Relaxed structures: Ag2PbSnTe4

Biaxial strain was applied to Ag2PbSnTe4 in the (001) plane. Positive strain is tensile. The atoms and the rest of the lattice relaxed, so that the only stress is the imposed one.

Ag2PbSnTe4 (I-4), relaxed in PBE (SIESTA):
{"group": "I-4", "cell": {"a": 6.68, "c": 13.792}, "sites": [["Ag", "2b", 0, 0, 0.5], ["Ag", "2d", 0, 0.5, 0.75], ["Pb", "2c", 0, 0.5, 0.25], ["Sn", "2a", 0, 0, 0], ["Te", "8g", 0.2267, 0.271, 0.8839]]}

Ag2PbSnTe4 (I-4), -0.8% biaxial strain in the (001) plane, relaxed in PBEsol (VASP):
{"group": "I-4", "cell": {"a": 6.461, "c": 13.579}, "sites": [["Ag", "2b", 0, 0, 0.5], ["Ag", "2d", 0, 0.5, 0.75], ["Pb", "2c", 0, 0.5, 0.25], ["Sn", "2a", 0, 0, 0], ["Te", "8g", 0.224, 0.7269, 0.6158]]}

Ag2PbSnTe4 (I-4), -0.8% biaxial strain in the (001) plane, relaxed in PBE (SIESTA):
{"group": "I-4", "cell": {"a": 6.63, "c": 13.939}, "sites": [["Ag", "2b", 0, 0, 0.5], ["Ag", "2d", 0, 0.5, 0.75], ["Pb", "2c", 0, 0.5, 0.25], ["Sn", "2a", 0, 0, 0], ["Te", "8g", 0.2269, 0.2712, 0.8839]]}

Ag2PbSnTe4 (I-4), +0.8% biaxial strain in the (001) plane, relaxed in PBEsol (VASP):
{"group": "I-4", "cell": {"a": 6.565, "c": 13.266}, "sites": [["Ag", "2b", 0, 0, 0.5], ["Ag", "2d", 0, 0.5, 0.75], ["Pb", "2c", 0, 0.5, 0.25], ["Sn", "2a", 0, 0, 0], ["Te", "8g", 0.2248, 0.7264, 0.6159]]}

Ag2PbSnTe4 (I-4), +0.8% biaxial strain in the (001) plane, relaxed in PBE (SIESTA):
{"group": "I-4", "cell": {"a": 6.737, "c": 13.615}, "sites": [["Ag", "2b", 0, 0, 0.5], ["Ag", "2d", 0, 0.5, 0.75], ["Pb", "2c", 0, 0.5, 0.25], ["Sn", "2a", 0, 0, 0], ["Te", "8g", 0.2264, 0.2704, 0.8838]]}

Ag2PbSnTe4 (I-4), +1.6% biaxial strain in the (001) plane, relaxed in PBEsol (VASP):
{"group": "I-4", "cell": {"a": 6.617, "c": 13.103}, "sites": [["Ag", "2b", 0, 0, 0.5], ["Ag", "2d", 0, 0.5, 0.75], ["Pb", "2c", 0, 0.5, 0.25], ["Sn", "2a", 0, 0, 0], ["Te", "8g", 0.2252, 0.7262, 0.6159]]}

Ag2PbSnTe4 (I-4), +1.6% biaxial strain in the (001) plane, relaxed in PBE (SIESTA):
{"group": "I-4", "cell": {"a": 6.791, "c": 13.456}, "sites": [["Ag", "2b", 0, 0, 0.5], ["Ag", "2d", 0, 0.5, 0.75], ["Pb", "2c", 0, 0.5, 0.25], ["Sn", "2a", 0, 0, 0], ["Te", "8g", 0.2262, 0.27, 0.8837]]}

Ag2PbSnTe4 (I-4), +1.6% biaxial strain in the (001) plane, other dimensions held, relaxed in PBEsol (VASP):
{"group": "I-4", "cell": {"a": 6.617, "c": 13.424}, "sites": [["Ag", "2b", 0, 0, 0.5], ["Ag", "2d", 0, 0.5, 0.75], ["Pb", "2c", 0, 0.5, 0.25], ["Sn", "2a", 0, 0, 0], ["Te", "8g", 0.2258, 0.7259, 0.6158]]}

Ag2PbSnTe4 (I-4), +1.6% biaxial strain in the (001) plane, other dimensions held, relaxed in PBE (SIESTA):
{"group": "I-4", "cell": {"a": 6.791, "c": 13.784}, "sites": [["Ag", "2b", 0, 0, 0.5], ["Ag", "2d", 0, 0.5, 0.75], ["Pb", "2c", 0, 0.5, 0.25], ["Sn", "2a", 0, 0, 0], ["Te", "8g", 0.2261, 0.2692, 0.8839]]}
